Relaxed structures: Sc6TaNbO2

In Sc6TaNbO2, every Nb atom was replaced by V or Sb. Each began in the structure of Sc6TaNbO2, and the atoms and the lattice relaxed within its symmetry.

Sc6TaNbO2 (Fm-3m), relaxed in LDA (Quantum ESPRESSO):
{"group": "Fm-3m", "cell": {"a": 8.638}, "sites": [["Nb", "4b", 0, 0, 0.5], ["O", "8c", 0.25, 0.25, 0.25], ["Sc", "24d", 0, 0.25, 0.25], ["Ta", "4a", 0, 0, 0]]}

Sc6TaNbO2 (Fm-3m), relaxed in HSE12s (our DFT code):
{"group": "Fm-3m", "cell": {"a": 8.867}, "sites": [["Nb", "4b", 0, 0, 0.5], ["O", "8c", 0.25, 0.25, 0.25], ["Sc", "24d", 0, 0.25, 0.25], ["Ta", "4a", 0, 0, 0]]}

Sc6TaVO2 (Fm-3m), spin-polarized, relaxed in PBEsol (our DFT code):
{"group": "Fm-3m", "cell": {"a": 8.731}, "sites": [["O", "8c", 0.25, 0.25, 0.25], ["Sc", "24d", 0, 0.25, 0.25], ["Ta", "4a", 0, 0, 0], ["V", "4b", 0, 0, 0.5]]}

Sc6TaVO2 (Fm-3m), spin-polarized, relaxed in LDA (Quantum ESPRESSO):
{"group": "Fm-3m", "cell": {"a": 8.61}, "sites": [["O", "8c", 0.25, 0.25, 0.25], ["Sc", "24d", 0, 0.25, 0.25], ["Ta", "4a", 0, 0, 0], ["V", "4b", 0, 0, 0.5]]}

Sc6TaVO2 (Fm-3m), spin-polarized, relaxed in r2SCAN+rVV10 (our DFT code):
{"group": "Fm-3m", "cell": {"a": 8.828}, "sites": [["O", "8c", 0.25, 0.25, 0.25], ["Sc", "24d", 0, 0.25, 0.25], ["Ta", "4a", 0, 0, 0], ["V", "4b", 0, 0, 0.5]]}

Sc6TaVO2 (Fm-3m), spin-polarized, relaxed in HSE06 (our DFT code):
{"group": "Fm-3m", "cell": {"a": 8.88}, "sites": [["O", "8c", 0.25, 0.25, 0.25], ["Sc", "24d", 0, 0.25, 0.25], ["Ta", "4a", 0, 0, 0], ["V", "4b", 0, 0, 0.5]]}

Sc6TaVO2 (Fm-3m), spin-polarized, relaxed in HSE12s (our DFT code):
{"group": "Fm-3m", "cell": {"a": 8.886}, "sites": [["O", "8c", 0.25, 0.25, 0.25], ["Sc", "24d", 0, 0.25, 0.25], ["Ta", "4a", 0, 0, 0], ["V", "4b", 0, 0, 0.5]]}

Sc6TaSbO2 (Fm-3m), relaxed in PBEsol (our DFT code):
{"group": "Fm-3m", "cell": {"a": 8.77}, "sites": [["O", "8c", 0.25, 0.25, 0.25], ["Sb", "4b", 0, 0, 0.5], ["Sc", "24d", 0, 0.25, 0.25], ["Ta", "4a", 0, 0, 0]]}

Sc6TaSbO2 (Fm-3m), relaxed in LDA (Quantum ESPRESSO):
{"group": "Fm-3m", "cell": {"a": 8.667}, "sites": [["O", "8c", 0.25, 0.25, 0.25], ["Sb", "4b", 0, 0, 0.5], ["Sc", "24d", 0, 0.25, 0.25], ["Ta", "4a", 0, 0, 0]]}

Sc6TaSbO2 (Fm-3m), relaxed in r2SCAN+rVV10 (our DFT code):
{"group": "Fm-3m", "cell": {"a": 8.833}, "sites": [["O", "8c", 0.25, 0.25, 0.25], ["Sb", "4b", 0, 0, 0.5], ["Sc", "24d", 0, 0.25, 0.25], ["Ta", "4a", 0, 0, 0]]}

Sc6TaSbO2 (Fm-3m), relaxed in HSE06 (our DFT code):
{"group": "Fm-3m", "cell": {"a": 8.868}, "sites": [["O", "8c", 0.25, 0.25, 0.25], ["Sb", "4b", 0, 0, 0.5], ["Sc", "24d", 0, 0.25, 0.25], ["Ta", "4a", 0, 0, 0]]}

Sc6TaSbO2 (Fm-3m), relaxed in HSE12s (our DFT code):
{"group": "Fm-3m", "cell": {"a": 8.873}, "sites": [["O", "8c", 0.25, 0.25, 0.25], ["Sb", "4b", 0, 0, 0.5], ["Sc", "24d", 0, 0.25, 0.25], ["Ta", "4a", 0, 0, 0]]}

Sc6TaSbO2 (Fm-3m), held on the lattice of Sc6TaNbO2, relaxed in r2SCAN (our DFT code):
{"group": "Fm-3m", "cell": {"a": 8.846}, "sites": [["O", "8c", 0.25, 0.25, 0.25], ["Sb", "4b", 0, 0, 0.5], ["Sc", "24d", 0, 0.25, 0.25], ["Ta", "4a", 0, 0, 0]]}

Sc6TaSbO2 (Fm-3m), held on the lattice of Sc6TaNbO2, relaxed in PBEsol (our DFT code):
{"group": "Fm-3m", "cell": {"a": 8.744}, "sites": [["O", "8c", 0.25, 0.25, 0.25], ["Sb", "4b", 0, 0, 0.5], ["Sc", "24d", 0, 0.25, 0.25], ["Ta", "4a", 0, 0, 0]]}

Sc6TaSbO2 (Fm-3m), held on the lattice of Sc6TaNbO2, relaxed in LDA (Quantum ESPRESSO):
{"group": "Fm-3m", "cell": {"a": 8.638}, "sites": [["O", "8c", 0.25, 0.25, 0.25], ["Sb", "4b", 0, 0, 0.5], ["Sc", "24d", 0, 0.25, 0.25], ["Ta", "4a", 0, 0, 0]]}

Sc6TaSbO2 (Fm-3m), held on the lattice of Sc6TaNbO2, relaxed in r2SCAN+rVV10 (our DFT code):
{"group": "Fm-3m", "cell": {"a": 8.819}, "sites": [["O", "8c", 0.25, 0.25, 0.25], ["Sb", "4b", 0, 0, 0.5], ["Sc", "24d", 0, 0.25, 0.25], ["Ta", "4a", 0, 0, 0]]}

Sc6TaSbO2 (Fm-3m), held on the lattice of Sc6TaNbO2, relaxed in HSE06 (our DFT code):
{"group": "Fm-3m", "cell": {"a": 8.86}, "sites": [["O", "8c", 0.25, 0.25, 0.25], ["Sb", "4b", 0, 0, 0.5], ["Sc", "24d", 0, 0.25, 0.25], ["Ta", "4a", 0, 0, 0]]}

Sc6TaSbO2 (Fm-3m), held on the lattice of Sc6TaNbO2, relaxed in HSE12s (our DFT code):
{"group": "Fm-3m", "cell": {"a": 8.867}, "sites": [["O", "8c", 0.25, 0.25, 0.25], ["Sb", "4b", 0, 0, 0.5], ["Sc", "24d", 0, 0.25, 0.25], ["Ta", "4a", 0, 0, 0]]}
